Relaxed structures: MnNi2Si

In MnNi2Si, every Mn atom was replaced by Co or Os. Each began in the structure of MnNi2Si, and the atoms and the lattice relaxed within its symmetry.

OsNi2Si (Fm-3m), held on the lattice of MnNi2Si, spin-polarized, relaxed in PBEsol (VASP):
{"group": "Fm-3m", "cell": {"a": 5.621}, "sites": [["Ni", "8c", 0.25, 0.25, 0.25], ["Os", "4a", 0, 0, 0], ["Si", "4b", 0, 0, 0.5]]}
